Ti3V3MoNi (R-3)

Ti3V3MoNi was derived from V6MoFe (Pm-3) by making a 2 + 2 superlattice of V and Ti (111) planes, then replacing Fe by Ni.

Method
Our DFT code relaxed the cell in r2SCAN, with our DFT code's soft PAW datasets, plane waves to 500 eV, Gaussian smearing of 0.1 eV. A copy was also relaxed with the hybrid HSE06 (our DFT code) and PBEsol (our DFT code).

Computing times, on virtual CPUs of a shared AMD EPYC server
Method | k-points | One run
r2SCAN (our DFT code) | 6×6×6 | 2.7 min on 1 CPU
r2SCAN (VASP) | 6×6×6 | not given
PBEsol (our DFT code) | 6×6×6 | 1.8 min on 1 CPU
r2SCAN (our DFT code, second run) | 6×6×6 | 1.9 min on 1 CPU
HSE06 (our DFT code) | 6×6×6 | 2.4 min on 12 CPUs
One run is the wall time to compute the 16-atom cell from scratch, at fixed geometry with those k-points, plus any analysis of its bands, orbitals and charges, which differs between methods.

The properties listed below are for a state with no moment on Ni. HSE06 tends to make a metal's bands too wide and its moments too large, so a GGA is often nearer to measurement. The density of states is a broadened average over interpolated bands, and can be 20% or more from the value at the Fermi level itself.

Structure
The crystal is trigonal (R-3). Its primitive cell in POSCAR format:
Ti3V3MoNi
1.0
0 -3.956 -5.6761
3.426 -1.978 5.6761
-3.426 -1.978 5.6761
Ti V Ni Mo
6 6 2 2
Direct
0.6215 0.1242 0.8662
0.3785 0.8758 0.1338
0.8758 0.8662 0.3785
0.1242 0.1338 0.6215
0.1338 0.3785 0.1242
0.8662 0.6215 0.8758
0.1159 0.6194 0.3857
0.8841 0.3806 0.6143
0.3806 0.3857 0.8841
0.6194 0.6143 0.1159
0.6143 0.8841 0.6194
0.3857 0.1159 0.3806
0.2513 0.7487 0.7487
0.7487 0.2513 0.2513
0 0 0
0.5 0.5 0.5

Stability
At 0 K, PBEsol finds no imaginary vibration at the zone centre.

Properties
Formation energy (eV/atom): r2SCAN gives −0.042, HSE06 gives −0.005, PBEsol gives −0.062
Volume per atom (Å³): r2SCAN gives 14.42, HSE06 gives 14.36, PBEsol gives 14.09
Bulk modulus (GPa): PBEsol gives 172
Density of states within 0.4 eV of E_F (states/eV per atom): r2SCAN gives 1.14, HSE06 gives 0.76, PBEsol gives 1.23

It has no band gap in r2SCAN, and the states at the Fermi level are mainly V d and Ti d. It has none in HSE06 either. The machine-learned potential MACE-MPA-0 disagrees on the bulk modulus, giving 120 GPa.